Computed properties of Nb3Se2Te4 (P3m1)

Nb3Se2Te4 was built from Ti3Se2Te4 (P3m1; itself made from Ti3S4Se2 by substitution) by replacing Ti by Nb.

We optimised the atoms and lattice with plane-wave PBE+D3(BJ) in VASP, keeping the symmetry.

Computing times, on virtual CPUs of a shared server
Method | k-points | One run
PBE+D3(BJ) (VASP) | 10×10×2 | 4.7 min on 1 CPU
One run is the wall time to compute the 9-atom cell from scratch, at fixed geometry with those k-points, plus any analysis of its bands, orbitals and charges, which differs between methods.

The density of states is a broadened average over interpolated bands, and can be 20% or more from the value at the Fermi level itself.

The crystal is trigonal (P3m1). Its primitive cell in fractional coordinates:
a, b, c = 3.555, 3.555, 19.47 Å; α, β, γ = 90°, 90°, 120°
Nb 0.6667 0.3333 0.0122
Nb 0.6667 0.3333 0.6599
Nb 0.6667 0.3333 0.3381
Se 0.3333 0.6667 0.4202
Se 0.3333 0.6667 0.0943
Te 0 0 0.9146
Te 0 0 0.5638
Te 0 0 0.2404
Te 0.3333 0.6667 0.7564

Method | Formation energy (eV/atom) | Volume per atom (Å³) | Density of states at E_F (states/eV per atom)
PBE+D3(BJ) | −0.548 | 23.68 | 0.68

It has no band gap in PBE+D3(BJ), and the states at the Fermi level are mainly Nb d.